Crystal record: Sc2Ag2Cu2CdIn (P-4m2)

Sc2Ag2Cu2CdIn was derived from ScAgCuIn (F-43m) by making a 1 + 1 superlattice of In and Ga (001) planes, then replacing Ga by Cd.

r2SCAN: meta-GGA DFT, gave the structure
HSE06: hybrid DFT, relaxed for itself
PBEsol: plane-wave DFT, relaxed for itself

Computing times, on virtual CPUs of a shared AMD EPYC server
Method | k-points | One run
r2SCAN | 8×8×6 | 1.8 min on 1 CPU
PBEsol | 8×8×6 | 72 s on 1 CPU
r2SCAN+SOC | 8×8×6 | 2.3 min on 2 CPUs
HSE06 | 7×7×5 | 72 s on 6 CPUs
One run is the wall time to compute the 8-atom cell from scratch, at fixed geometry with those k-points, plus any analysis of its bands, orbitals and charges, which differs between methods.

HSE06 tends to make a metal's bands too wide and its moments too large, so a GGA is often nearer to measurement. The density of states is a broadened average over interpolated bands, and can be 20% or more from the value at the Fermi level itself.

The crystal is tetragonal (P-4m2). Its primitive cell in fractional coordinates:
a, b, c = 4.626, 4.626, 6.579 Å; α, β, γ = 90°, 90°, 90°
Sc 0 0 0
Sc 0.5 0.5 0.5
Cu 0.5 0 0.2487
Cu 0 0.5 0.7513
Ag 0 0.5 0.2474
Ag 0.5 0 0.7526
Cd 0.5 0.5 0
In 0 0 0.5

At 0 K, PBEsol finds no imaginary vibration at the zone centre, though the machine-learned potential PET-MAD-S 1.6 finds a vibration that is very soft or unstable.

Formation energy (eV/atom): r2SCAN gives −0.265, HSE06 gives −0.284, PBEsol gives −0.277
Volume per atom (Å³): r2SCAN gives 17.60, HSE06 gives 17.94, PBEsol gives 17.16
Bulk modulus (GPa): r2SCAN gives 99, HSE06 gives 91, PBEsol gives 104
Density of states at E_F (states/eV per atom): r2SCAN gives 0.49, HSE06 gives 0.42, PBEsol gives 0.52
Shear modulus (GPa): r2SCAN gives 35, HSE06 gives 31, PBEsol gives 35
Debye temperature from elasticity (K): r2SCAN gives 272, HSE06 gives 257, PBEsol gives 272

It has no band gap in r2SCAN. It has none in HSE06 either.